Zr8Pt2CuNi (I4/mmm)

This crystal was modelled from Zr4PtCu (P4/mmm) by replacing 50% of the Cu by Ni in an ordered pattern.

The geometry is from r2SCAN (our DFT code, 500 eV cutoff) under symmetry constraints. Values from the hybrid HSE06 (our DFT code) and PBEsol (our DFT code) follow a separate relaxation.

Computing times, on virtual CPUs of a shared Intel Xeon server
Method | k-points | One run
r2SCAN (our DFT code) | 7×7×7 | 5.4 min on 1 CPU
PBEsol (our DFT code) | 7×7×7 | 2.4 min on 4 CPUs
r2SCAN-L (VASP) | 7×7×7 | not given
r2SCAN+rVV10 (our DFT code) | 7×7×7 | 3.3 min on 1 CPU
HSE06 (our DFT code) | 7×7×7 | 3.1 min on 16 CPUs
HISS (our DFT code) | 7×7×7 | 4.1 min on 16 CPUs
One run is the wall time to compute the 12-atom cell from scratch, at fixed geometry with those k-points, plus any analysis of its bands, orbitals and charges, which differs between methods.

The properties listed below are for a state with no moment on Ni. HSE06 tends to make a metal's bands too wide and its moments too large, so a GGA is often nearer to measurement. The density of states is a broadened average over interpolated bands, and can be 20% or more from the value at the Fermi level itself.

Property | Method and value
Formation energy (eV/atom) | r2SCAN gives −0.474, HSE06 gives −0.484, PBEsol gives −0.452
Volume per atom (Å³) | r2SCAN gives 19.51, HSE06 gives 19.52, PBEsol gives 18.94
Bulk modulus (GPa) | PBEsol gives 136
Density of states within 0.4 eV of E_F (states/eV per atom) | r2SCAN gives 0.71, HSE06 gives 0.54, PBEsol gives 0.76
Shear modulus (GPa) | PBEsol gives 48
Debye temperature from elasticity (K) | PBEsol gives 289

It has no band gap in r2SCAN. It has none in HSE06 or HISS either.

At 0 K, r2SCAN finds no imaginary vibration at the zone centre. Its r2SCAN energy of mixing from Zr4PtCu and Zr4PtNi in the P4/mmm structure is +6 meV/atom.

The crystal is tetragonal (I4/mmm). Its primitive cell in fractional coordinates:
a, b, c = 4.663, 4.663, 11.264 Å; α, β, γ = 101.95°, 101.95°, 90°
Ni 0.25 0.75 0.5
Cu 0.75 0.25 0.5
Zr 0.1743 0.1743 0.3486
Zr 0.6743 0.6743 0.3486
Zr 0.3257 0.3257 0.6514
Zr 0.8257 0.8257 0.6514
Zr 0.0784 0.5784 0.1567
Zr 0.5782 0.0782 0.1564
Zr 0.4216 0.9216 0.8433
Zr 0.9218 0.4218 0.8436
Pt 0 0 0
Pt 0.5 0.5 0